Computed properties of Mn3Cr5Co4Ge4 (P-43m)

This crystal was built from Fe2CoGe (F-43m) by replacing Fe by Cr, then replacing 37.5% of the Cr by Mn in an ordered pattern.

How was it computed?
Structure relaxed by PBEsol in the program VASP.

Computing times, on virtual CPUs of a shared Intel Xeon server
Method | k-points | One run
PBEsol (VASP) | 5×5×5 | not given
MS-PBEl (VASP) | 5×5×5 | not given
PBEsol+DMFT (w2dynamics) | 8×8×8 | 15 min on 16 CPUs
One run is the wall time to compute the 16-atom cell from scratch, at fixed geometry with those k-points, plus any analysis of its bands, orbitals and charges, which differs between methods. DMFT's k-points and times are for primitive cells, which can have fewer atoms, and one run covers its bands and all the iterations of its loop.

Where are the atoms?
The crystal is cubic (P-43m). Its primitive cell in fractional coordinates:
a, b, c = 5.701, 5.701, 5.701 Å; α, β, γ = 90°, 90°, 90°
Cr 0.0003 0.0003 0.0003
Cr 0.0003 0.4997 0.4997
Cr 0.4997 0.0003 0.4997
Cr 0.4997 0.4997 0.0003
Cr 0.75 0.75 0.75
Mn 0.75 0.25 0.25
Mn 0.25 0.25 0.75
Mn 0.25 0.75 0.25
Co 0.4988 0.4988 0.4988
Co 0.4988 0.0012 0.0012
Co 0.0012 0.4988 0.0012
Co 0.0012 0.0012 0.4988
Ge 0.25 0.75 0.75
Ge 0.25 0.25 0.25
Ge 0.75 0.75 0.25
Ge 0.75 0.25 0.75

What is known of its stability?
Its PBEsol energy of mixing from Cr2CoGe and Mn2CoGe in the F-43m structure is −39 meV/atom.

What does the calculation predict?
Method
PBEsol

The spins were started parallel, and another order may lie lower. Dynamical mean-field theory (PBEsol+DMFT in w2dynamics; U = 7.3 eV and J = 0.88 eV on Co d; U = 4.5 eV and J = 0.7 eV on Cr d; U = 6 eV and J = 0.76 eV on Mn d) describes the paramagnet at 600 K. Such results depend on U and J. The paramagnet is a metal whose carriers scatter off the localised d electrons of Mn, so no mass enhancement is given. It has unscreened d moments of up to 2.6 μB.